Relaxed structures: W2NiB2

In W2NiB2, one B atom in 14 was replaced by C, Al or S. All runs used one cell of 35 atoms, in which the atoms and the lattice relaxed.

C substituting for B in W2NiB2 (Immm), 1 in 14, relaxed in r2SCAN:
35
Lattice="0 0 7.0611 -6.3682 4.5383 0 -1.5922 -6.8076 -3.5306" pbc="T T T"
W -3.185 -4.545 -2.114
W -4.779 -2.274 -1.419
W -1.593 -2.271 -1.418
Ni -1.593 -4.544 0
B -6.366 -3.199 0
B -3.186 -3.197 0
B -6.364 -1.346 0
B -3.176 -1.337 0
Ni -4.776 -0.005 0
Ni -1.538 0.022 0
B -6.367 1.328 0
B -3.183 1.336 0
B -6.367 3.158 0
W -4.779 -2.274 1.419
W -1.593 -2.271 1.418
W -4.774 2.263 1.419
W -3.185 -4.545 2.114
W -6.37 -0.008 2.115
W -3.18 -0.005 2.109
W -6.368 4.531 2.12
C -1.593 -5.354 3.531
B -4.788 -3.606 3.531
B -1.594 -3.591 3.531
Ni -6.42 -2.252 3.531
Ni -3.191 -2.274 3.531
B -4.778 -0.935 3.531
B -1.595 -0.929 3.531
B -4.772 0.921 3.531
B -1.595 0.923 3.531
Ni -6.367 2.27 3.531
Ni -3.178 2.265 3.531
W -6.37 -0.008 4.946
W -6.368 4.531 4.941
W -3.18 -0.005 4.952
W -4.774 2.263 5.642

C substituting for B in W2NiB2 (Immm), 1 in 14, relaxed in PBEsol:
35
Lattice="0 0 7.0405 -6.3551 4.5258 0 -1.5887 -6.7886 -3.5202" pbc="T T T"
W -3.176 -4.533 -2.109
W -4.768 -2.268 -1.416
W -1.59 -2.264 -1.414
Ni -1.59 -4.531 0
B -6.352 -3.192 0
B -3.179 -3.189 0
B -6.351 -1.341 0
B -3.169 -1.331 0
Ni -4.767 -0.005 0
Ni -1.533 0.024 0
B -6.354 1.323 0
B -3.176 1.331 0
B -6.354 3.151 0
W -4.768 -2.268 1.416
W -1.59 -2.264 1.414
W -4.764 2.258 1.415
W -3.176 -4.533 2.109
W -6.359 -0.009 2.11
W -3.174 -0.005 2.103
W -6.355 4.519 2.113
C -1.589 -5.346 3.52
B -4.778 -3.595 3.52
B -1.59 -3.58 3.52
Ni -3.185 -2.267 3.52
Ni -6.408 -2.243 3.52
B -4.768 -0.933 3.52
B -1.592 -0.928 3.52
B -4.763 0.92 3.52
B -1.591 0.921 3.52
Ni -6.353 2.265 3.52
Ni -3.171 2.259 3.52
W -6.359 -0.009 4.931
W -3.174 -0.005 4.938
W -6.355 4.519 4.928
W -4.764 2.258 5.625

Al substituting for B in W2NiB2 (Immm), 1 in 14, relaxed in r2SCAN:
35
Lattice="0 0 7.1247 -6.4344 4.5777 0 -1.6069 -6.8643 -3.5624" pbc="T T T"
W -3.263 -4.533 -2.093
W -4.822 -2.282 -1.42
W -1.613 -2.284 -1.427
Ni -1.601 -4.573 0
B -6.41 -3.223 0
B -3.212 -3.227 0
B -3.253 -1.404 0
B -6.424 -1.344 0
Ni -1.776 -0.067 0
Ni -4.801 0.007 0
B -6.437 1.394 0
B -3.221 1.375 0
B -6.435 3.295 0
W -4.822 -2.282 1.42
W -1.613 -2.284 1.427
W -4.823 2.293 1.426
W -3.263 -4.533 2.093
W -3.224 0.006 2.144
W -6.379 0.054 2.095
W -6.434 4.537 2.201
Al -1.605 -5.678 3.562
B -4.792 -3.684 3.562
B -1.613 -3.559 3.562
Ni -6.267 -2.349 3.562
Ni -3.235 -2.274 3.562
B -1.632 -0.953 3.562
B -4.823 -0.896 3.562
B -4.817 0.941 3.562
B -1.616 0.934 3.562
Ni -6.42 2.272 3.562
Ni -3.238 2.29 3.562
W -6.434 4.537 4.924
W -3.224 0.006 4.98
W -6.379 0.054 5.03
W -4.823 2.293 5.698

Al substituting for B in W2NiB2 (Immm), 1 in 14, relaxed in PBEsol:
35
Lattice="0 0 7.1045 -6.4206 4.567 0 -1.6031 -6.8476 -3.5523" pbc="T T T"
W -3.257 -4.521 -2.087
W -4.812 -2.275 -1.416
W -1.61 -2.279 -1.423
Ni -1.598 -4.562 0
B -6.397 -3.216 0
B -3.206 -3.221 0
B -3.247 -1.4 0
B -6.41 -1.337 0
Ni -1.77 -0.07 0
Ni -4.789 0.008 0
B -6.422 1.388 0
B -3.213 1.37 0
B -6.421 3.283 0
W -4.812 -2.275 1.416
W -1.61 -2.279 1.423
W -4.812 2.288 1.422
W -3.257 -4.521 2.087
W -3.217 0.006 2.139
W -6.363 0.054 2.088
W -6.42 4.527 2.194
Al -1.602 -5.66 3.552
B -4.782 -3.673 3.552
B -1.61 -3.546 3.552
Ni -6.255 -2.346 3.552
Ni -3.229 -2.269 3.552
B -1.628 -0.952 3.552
B -4.813 -0.896 3.552
B -4.806 0.94 3.552
B -1.613 0.935 3.552
Ni -6.405 2.266 3.552
Ni -3.231 2.285 3.552
W -6.42 4.527 4.91
W -3.217 0.006 4.966
W -6.363 0.054 5.016
W -4.812 2.288 5.682

S substituting for B in W2NiB2 (Immm), 1 in 14, relaxed in r2SCAN:
35
Lattice="0 0 7.0819 -6.426 4.572 0 -1.605 -6.856 -3.5409" pbc="T T T"
W -3.259 -4.541 -2.094
W -4.814 -2.287 -1.418
W -1.61 -2.282 -1.421
Ni -1.609 -4.577 0
B -6.406 -3.212 0
B -3.212 -3.224 0
B -3.23 -1.374 0
B -6.418 -1.346 0
Ni -4.809 -0.005 0
Ni -1.658 -0.038 0
B -6.427 1.332 0
B -3.229 1.357 0
B -6.421 3.155 0
W -4.814 -2.287 1.418
W -1.61 -2.282 1.421
W -4.814 2.276 1.427
W -3.259 -4.541 2.094
W -6.379 0.032 2.096
W -3.217 -0.002 2.119
W -6.424 4.539 2.147
S -1.606 -5.552 3.541
B -4.813 -3.654 3.541
B -1.608 -3.432 3.541
Ni -6.374 -2.33 3.541
Ni -3.241 -2.271 3.541
B -4.809 -0.916 3.541
B -1.62 -0.944 3.541
B -4.803 0.935 3.541
B -1.614 0.934 3.541
Ni -6.397 2.297 3.541
Ni -3.221 2.284 3.541
W -6.424 4.539 4.935
W -6.379 0.032 4.986
W -3.217 -0.002 4.963
W -4.814 2.276 5.655

S substituting for B in W2NiB2 (Immm), 1 in 14, relaxed in PBEsol:
35
Lattice="0 0 7.0591 -6.4129 4.5589 0 -1.6022 -6.8369 -3.5296" pbc="T T T"
W -3.25 -4.53 -2.089
W -4.804 -2.281 -1.414
W -1.607 -2.275 -1.417
Ni -1.606 -4.564 0
B -6.393 -3.204 0
B -3.205 -3.217 0
B -3.224 -1.369 0
B -6.406 -1.341 0
Ni -4.801 -0.005 0
Ni -1.656 -0.04 0
B -6.415 1.328 0
B -3.222 1.349 0
B -6.409 3.151 0
W -4.804 -2.281 1.414
W -1.607 -2.275 1.417
W -4.804 2.27 1.422
W -3.25 -4.53 2.089
W -6.37 0.031 2.09
W -3.212 -0.002 2.112
W -6.411 4.528 2.137
S -1.603 -5.541 3.53
B -4.802 -3.644 3.53
B -1.604 -3.427 3.53
Ni -6.359 -2.324 3.53
Ni -3.234 -2.265 3.53
B -4.8 -0.915 3.53
B -1.616 -0.942 3.53
B -4.795 0.935 3.53
B -1.611 0.933 3.53
Ni -6.384 2.293 3.53
Ni -3.214 2.278 3.53
W -3.212 -0.002 4.947
W -6.411 4.528 4.923
W -6.37 0.031 4.969
W -4.804 2.27 5.637
